ZrWMo2S8 (Pmm2)

The starting structure is that of MoS2 (P6_3/mmc), with 1/4 of the Mo replaced by Zr and 1/4 of the Mo replaced by W in one ordered arrangement.

Structure relaxed by PBE+D3(BJ) in the program VASP.

Computing times, on virtual CPUs of a shared server
Method | k-points | One run
PBE+D3(BJ) (VASP) | 11×3×6 | not given
TPSS (Quantum ESPRESSO) | 11×3×6 | 4 min on 12 CPUs
One run is the wall time to compute the 12-atom cell from scratch, at fixed geometry with those k-points, plus any analysis of its bands, orbitals and charges, which differs between methods.

The density of states is a broadened average over interpolated bands, and can be 20% or more from the value at the Fermi level itself. The formation energy's elemental references include the S8 molecule. The k-mesh alone can make changes of about 3% in the density of states, so its trend here is hardly resolved. A review of the runs doubts the density of states, as the average over energy may be far from the value at the Fermi level itself, and can even change the other way.

The crystal is orthorhombic (Pmm2). Its primitive cell in extended XYZ format, in Å:
12
Lattice="3.2284 0 0 0 0 -11.9869 0 5.6355 0" pbc="T T T"
S 1.614 1.027 -4.441
S 0 1.876 -1.536
S 1.614 1.027 -7.546
S 0 1.876 -10.451
S 0 3.69 -4.344
S 1.614 4.701 -1.537
S 0 3.69 -7.643
S 1.614 4.701 -10.45
Zr 1.614 4.631 -5.993
Mo 0 1.9 -5.993
Mo 0 3.762 0
W 1.614 0.931 0

Property | PBE+D3(BJ)
Formation energy (eV/atom) | −1.031
Volume per atom (Å³) | 18.17
Density of states within 0.4 eV of E_F (states/eV per atom) | 0.30

It has no band gap in PBE+D3(BJ), and the states at the Fermi level are mainly Mo d and S p.